Relaxed structures: In3Al3N5P

In In3Al3N5P, one Al atom in 9 (site 2 of 3) was replaced by Si, Ga or Ge. All runs used one cell of 36 atoms, in which the atoms and the lattice relaxed.

In3Al3N5P (Cm), relaxed in PBEsol:
{"group": "Cm", "cell": {"a": 12.8, "b": 3.407, "c": 8.206, "beta": 107.63}, "sites": [["Al", "2a", 0.0937, 0.5, 0.7427], ["Al", "2a", 0.2819, 0, 0.0507], ["Al", "2a", 0.4549, 0.5, 0.3882], ["In", "2a", 0.0551, 0.5, 0.1161], ["In", "2a", 0.2341, 0, 0.4019], ["In", "2a", 0.3941, 0.5, 0.7912], ["N", "2a", 0.0175, 0, 0.6559], ["N", "2a", 0.0605, 0, 0.2681], ["N", "2a", 0.1883, 0.5, 0.9857], ["N", "2a", 0.369, 0, 0.3002], ["N", "2a", 0.3941, 0, 0.9457], ["P", "2a", 0.2167, 0.5, 0.5936]]}

In3Al3N5P (Cm), relaxed in r2SCAN0:
{"group": "Cm", "cell": {"a": 12.7, "b": 3.416, "c": 8.139, "beta": 107.44}, "sites": [["Al", "2a", 0.0946, 0.5, 0.7411], ["Al", "2a", 0.2824, 0, 0.0507], ["Al", "2a", 0.4548, 0.5, 0.3871], ["In", "2a", 0.0545, 0.5, 0.1175], ["In", "2a", 0.2337, 0, 0.4041], ["In", "2a", 0.3939, 0.5, 0.792], ["N", "2a", 0.0176, 0, 0.657], ["N", "2a", 0.0602, 0, 0.2664], ["N", "2a", 0.1878, 0.5, 0.9861], ["N", "2a", 0.3683, 0, 0.3003], ["N", "2a", 0.3944, 0, 0.9452], ["P", "2a", 0.2177, 0.5, 0.5926]]}

Si substituting for Al (site 2 of 3) in In3Al3N5P (Cm), 1 in 9, relaxed in PBEsol:
36
Lattice="6.4429 -5.0984 -0.139 6.4429 5.0984 -0.139 -2.3009 0 7.8184" pbc="T T T"
Al 9.956 -1.664 0.159
Al 9.956 1.664 0.159
Al 3.524 0 0.315
In 6.892 -3.424 0.766
In 6.874 0 0.768
In 6.892 3.424 0.766
N 6.582 -1.713 1.949
N 6.582 1.713 1.949
N 0.003 0 2.169
N 4.084 -3.529 2.301
N 4.064 0 2.255
N 4.084 3.529 2.301
Si 11.364 0 2.75
Al 4.974 -1.697 2.938
In 8.507 -1.683 2.935
Al 4.974 1.697 2.938
In 8.507 1.683 2.935
In 2.056 0 3.043
P 7.883 0 4.484
P 1.474 -1.694 4.59
P 1.474 1.694 4.59
N -1.299 0 4.928
N 5.162 -1.696 4.971
N 5.162 1.696 4.971
Al 5.963 -3.379 5.595
Al 5.945 0 5.637
Al 5.963 3.379 5.595
In 9.75 0 5.922
In 3.283 -1.708 6.094
In 3.283 1.708 6.094
N 2.912 -3.412 7.302
N 2.915 0 7.29
N 2.912 3.412 7.302
N 6.594 0 7.517
N 0.172 -1.702 7.64
N 0.172 1.702 7.64

Si substituting for Al (site 2 of 3) in In3Al3N5P (Cm), 1 in 9, relaxed in r2SCAN:
36
Lattice="6.4609 -5.1045 -0.1381 6.4609 5.1045 -0.1381 -2.3062 0 7.8285" pbc="T T T"
Al 9.987 -1.664 0.159
Al 9.987 1.664 0.159
Al 3.539 0 0.316
In 6.903 -3.431 0.771
In 6.887 0 0.772
In 6.903 3.431 0.771
N 6.588 -1.715 1.955
N 6.588 1.715 1.955
N -0.016 0 2.178
N 4.082 -3.536 2.306
N 4.07 0 2.259
N 4.082 3.536 2.306
Si 11.387 0 2.753
Al 4.985 -1.696 2.939
In 8.516 -1.686 2.941
Al 4.985 1.696 2.939
In 8.516 1.686 2.941
In 2.048 0 3.038
P 7.924 0 4.498
P 1.497 -1.691 4.601
P 1.497 1.691 4.601
N -1.299 0 4.936
N 5.185 -1.697 4.976
N 5.185 1.697 4.976
Al 6.001 -3.378 5.593
Al 5.982 0 5.635
Al 6.001 3.378 5.593
In 9.788 0 5.941
In 3.303 -1.71 6.109
In 3.303 1.71 6.109
N 2.915 -3.415 7.317
N 2.919 0 7.305
N 2.915 3.415 7.317
N 6.614 0 7.524
N 0.176 -1.707 7.644
N 0.176 1.707 7.644

Si substituting for Al (site 2 of 3) in In3Al3N5P (Cm), 1 in 9, relaxed in HSE06:
36
Lattice="6.4372 -5.1001 -0.1302 6.4372 5.1001 -0.1302 -2.2882 0 7.819" pbc="T T T"
Al 9.953 -1.662 0.168
Al 9.953 1.662 0.168
Al 3.526 0 0.318
In 6.876 -3.429 0.782
In 6.86 0 0.784
In 6.876 3.429 0.782
N 6.58 -1.714 1.956
N 6.58 1.714 1.956
N 0 0 2.173
N 4.074 -3.536 2.31
N 4.06 0 2.264
N 4.074 3.536 2.31
Si 11.352 0 2.767
Al 4.978 -1.694 2.945
In 8.496 -1.688 2.947
Al 4.978 1.694 2.945
In 8.496 1.688 2.947
In 2.051 0 3.042
P 7.894 0 4.494
P 1.493 -1.691 4.596
P 1.493 1.691 4.596
N -1.298 0 4.929
N 5.164 -1.696 4.984
N 5.164 1.696 4.984
Al 5.977 -3.376 5.6
Al 5.959 0 5.642
Al 5.977 3.376 5.6
In 9.749 0 5.941
In 3.288 -1.708 6.108
In 3.288 1.708 6.108
N 2.924 -3.415 7.307
N 2.928 0 7.299
N 2.924 3.415 7.307
N 6.593 0 7.529
N 0.177 -1.706 7.641
N 0.177 1.706 7.641

Ga substituting for Al (site 2 of 3) in In3Al3N5P (Cm), 1 in 9, relaxed in PBEsol:
36
Lattice="6.4353 -5.0693 -0.1435 6.4353 5.0693 -0.1435 -2.3011 0 7.927" pbc="T T T"
Al 9.938 -1.698 0.17
Al 9.938 1.698 0.17
Al 3.511 0 0.316
In 6.879 -3.365 0.74
In 6.879 3.365 0.74
In 6.877 0 0.753
N 6.591 -1.688 1.981
N 6.591 1.688 1.981
N 0.196 0 2.085
N 4.024 -3.334 2.255
N 4.055 0 2.269
N 4.024 3.334 2.255
Ga 11.395 0 2.804
Al 4.951 -1.682 2.938
Al 4.951 1.682 2.938
In 8.504 -1.695 2.958
In 8.504 1.695 2.958
In 2.088 0 3.089
P 7.885 0 4.526
P 1.435 -1.678 4.666
P 1.435 1.678 4.666
N 5.156 -1.688 5.045
N 5.156 1.688 5.045
N -1.274 0 5.25
Al 5.938 -3.374 5.73
Al 5.939 0 5.718
Al 5.938 3.374 5.73
In 9.702 0 6.038
In 3.269 -1.688 6.159
In 3.269 1.688 6.159
N 2.89 -3.372 7.397
N 2.898 0 7.394
N 2.89 3.372 7.397
N 6.591 0 7.608
N 0.159 -1.693 7.752
N 0.159 1.693 7.752

Ga substituting for Al (site 2 of 3) in In3Al3N5P (Cm), 1 in 9, relaxed in r2SCAN:
36
Lattice="6.4177 -5.1267 -0.1443 6.4177 5.1267 -0.1443 -2.2962 0 7.9051" pbc="T T T"
Al 9.917 -1.718 0.171
Al 9.917 1.718 0.171
Al 3.505 0 0.319
In 6.854 -3.402 0.749
In 6.854 3.402 0.749
In 6.851 0 0.756
N 6.566 -1.705 1.959
N 6.566 1.705 1.959
N 0.191 0 2.064
N 4.012 -3.368 2.25
N 4.012 3.368 2.25
N 4.039 0 2.264
Ga 11.368 0 2.794
Al 4.938 -1.7 2.923
Al 4.938 1.7 2.923
In 8.476 -1.712 2.971
In 8.476 1.712 2.971
In 2.076 0 3.111
P 7.868 0 4.497
P 1.433 -1.703 4.637
P 1.433 1.703 4.637
N 5.144 -1.707 5.038
N 5.144 1.707 5.038
N -1.265 0 5.245
Al 5.937 -3.411 5.699
Al 5.937 0 5.687
Al 5.937 3.411 5.699
In 9.665 0 6.023
In 3.249 -1.707 6.143
In 3.249 1.707 6.143
N 2.879 -3.41 7.369
N 2.883 0 7.367
N 2.879 3.41 7.369
N 6.572 0 7.588
N 0.155 -1.713 7.733
N 0.155 1.713 7.733

Ga substituting for Al (site 2 of 3) in In3Al3N5P (Cm), 1 in 9, relaxed in HSE06:
36
Lattice="6.4104 -5.1012 -0.1358 6.4104 5.1012 -0.1358 -2.2831 0 7.9082" pbc="T T T"
Al 9.907 -1.71 0.181
Al 9.907 1.71 0.181
Al 3.502 0 0.318
In 6.846 -3.387 0.757
In 6.842 0 0.766
In 6.846 3.387 0.757
N 6.571 -1.698 1.97
N 6.571 1.698 1.97
N 0.205 0 2.07
N 4.007 -3.354 2.257
N 4.036 0 2.27
N 4.007 3.354 2.257
Ga 11.36 0 2.811
Al 4.938 -1.692 2.929
Al 4.938 1.692 2.929
In 8.47 -1.706 2.975
In 8.47 1.706 2.975
In 2.08 0 3.106
P 7.866 0 4.516
P 1.441 -1.693 4.65
P 1.441 1.693 4.65
N 5.139 -1.699 5.051
N 5.139 1.699 5.051
N -1.265 0 5.245
Al 5.931 -3.395 5.717
Al 5.931 0 5.705
Al 5.931 3.395 5.717
In 9.662 0 6.041
In 3.256 -1.699 6.155
In 3.256 1.699 6.155
N 2.895 -3.394 7.379
N 2.899 0 7.376
N 2.895 3.394 7.379
N 6.569 0 7.604
N 0.16 -1.704 7.74
N 0.16 1.704 7.74

Ge substituting for Al (site 2 of 3) in In3Al3N5P (Cm), 1 in 9, spin-polarized, relaxed in PBEsol:
36
Lattice="6.3813 -5.0527 -0.1303 6.3813 5.0527 -0.1303 -2.2603 0 8.144" pbc="T T T"
Al 9.846 -1.715 0.192
Al 9.846 1.715 0.192
Al 3.467 0 0.326
In 6.833 -3.317 0.71
In 6.833 3.317 0.71
In 6.821 0 0.752
N 6.573 -1.675 2.031
N 0.218 0 2.003
N 6.573 1.675 2.031
N 3.959 -3.245 2.222
N 3.959 3.245 2.222
N 4.019 0 2.325
Ge 11.344 0 2.843
Al 4.919 -1.671 2.961
Al 4.919 1.671 2.961
In 8.454 -1.692 3.063
In 2.045 0 3.133
In 8.454 1.692 3.063
P 7.878 0 4.679
P 1.388 -1.652 4.768
P 1.388 1.652 4.768
N 5.137 -1.687 5.251
N 5.137 1.687 5.251
Al 5.911 0 5.899
Al 5.918 -3.354 6.026
N -1.168 0 5.965
Al 5.918 3.354 6.026
In 3.218 -1.672 6.305
In 9.611 0 6.313
In 3.218 1.672 6.305
N 2.869 -3.316 7.608
N 2.884 0 7.598
N 2.869 3.316 7.608
N 6.557 0 7.819
N 0.206 -1.725 8.011
N 0.206 1.725 8.011
